Computed properties of TaClBr3 (Pmn21)

This crystal was built from VClBr3 (Pmn21) by replacing V by Ta.

The geometry is from r2SCAN+D3(BJ) (our DFT code, 500 eV cutoff) under symmetry constraints. Single-point runs followed with MS-PBEl (VASP). Values from the hybrid HSE06+D3(BJ) (our DFT code) and rVV10 (our DFT code) follow a separate relaxation.

Computing times, on virtual CPUs of a shared AMD EPYC server
Method | k-points | One run
r2SCAN+D3(BJ) (our DFT code) | 4×5×5 | 74 s on 1 CPU
rVV10 (our DFT code) | 4×5×5 | 45 s on 1 CPU
MS-PBEl (VASP) | 4×5×5 | not given
r2SCAN (our DFT code) | 4×5×5 | 33 s on 1 CPU
HSE06+D3(BJ) (our DFT code) | 4×5×5 | 67 s on 4 CPUs
One run is the wall time to compute the 10-atom cell from scratch, at fixed geometry with those k-points, plus any analysis of its bands, orbitals and charges, which differs between methods.

An atom moved by 1.2 Å as the cell relaxed, so its bonds may not be those that it was built with. The formation energy's elemental references include the Br2 molecule. HSE06+D3(BJ) (our DFT code): In tests on layered crystals, this functional made a layer's own lattice about 1% too small, and put the layers about 3% too close. HSE06+D3(BJ) tends to make a metal's bands too wide and its moments too large, so a GGA is often nearer to measurement. MS-PBEl is a meta-GGA “made simple”, meant for molecules on metals. The density of states is a broadened average over interpolated bands, and can be 20% or more from the value at the Fermi level itself.

The crystal is orthorhombic (Pmn21). Its primitive cell in extended XYZ format, in Å:
10
Lattice="7.3081 0 0 0 6.4852 0 0 0 5.9088" pbc="T T T"
Cl 0 1.866 0.746
Cl 3.654 4.619 3.7
Ta 0 6.479 5.321
Ta 3.654 0.007 2.366
Br 0 4.46 3.938
Br 3.654 2.026 0.984
Br 1.837 5.336 0.887
Br 1.817 1.149 3.841
Br 5.472 5.336 0.887
Br 5.491 1.149 3.841

At 0 K, r2SCAN+D3(BJ) finds no imaginary vibration at the zone centre.

Property | r2SCAN+D3(BJ) | HSE06+D3(BJ) | rVV10 | MS-PBEl
Formation energy (eV/atom) | −1.200 | −1.097 | −1.150 | n/a
Volume per atom (Å³) | 28.00 | 26.87 | 28.17 | n/a
Bulk modulus (GPa) | n/a | 24 | 23 | n/a
Density of states at E_F (states/eV per atom) | 0.53 | 0.34 | 0.77 | 0.63
Shear modulus (GPa) | n/a | 14 | 12 | n/a
Highest phonon at Γ (cm⁻¹) | 360 | 368 | 339 | n/a

It has no band gap in r2SCAN+D3(BJ), and the states at the Fermi level are mainly Ta d. It has none in HSE06+D3(BJ) either.